Computed properties of Li4CdGeO4 (C2/m)

This crystal was built from Li4HgGeO4 (C2/m; itself made from Na2HgO2 by substitution) by replacing Hg by Cd.

We optimised the atoms and lattice with plane-wave PBEsol in VASP, keeping the symmetry. For comparison we relaxed it with the machine-learned potential MACE-MPA-0.

Computing times, on virtual CPUs of a shared server
Method | k-points | One run
PBEsol (VASP) | 11×6×11 | 3.8 min on 2 CPUs
revTPSS (VASP) | 11×6×11 | 3.4 min on 8 CPUs
MACE-MPA-0 | n/a | under 1 s on 1 CPU
One run is the wall time to compute the 10-atom cell from scratch, at fixed geometry with those k-points, plus any analysis of its bands, orbitals and charges, which differs between methods.

A machine-learned potential finds that this structure, once disturbed, distorts and gains at least 169 meV per atom. The density of states is a broadened average over interpolated bands, and can be 20% or more from the value at the Fermi level itself.

{"space_group": "C2/m (No. 12)", "abc_angstrom": [12.683, 2.932, 5.927], "angles": [90, 103.67, 90], "sites": [["Li", "4i", 0.3172, 0, 0.1467], ["Li", "4i", 0.3139, 0, 0.6677], ["O", "4i", 0.1618, 0, 0.0843], ["O", "4i", 0.1472, 0, 0.5726], ["Ge", "2c", 0, 0, 0.5], ["Cd", "2a", 0, 0, 0]]}

Formation energy (eV/atom): PBEsol gives −1.397, MACE-MPA-0 gives −1.453
Volume per atom (Å³): PBEsol gives 10.71, MACE-MPA-0 gives 11.44
Density of states at E_F (states/eV per atom): PBEsol gives 0.20

It has no band gap in PBEsol.

At 0 K, MACE-MPA-0 finds it unstable, with imaginary vibration at the zone centre (down to 183i cm⁻¹).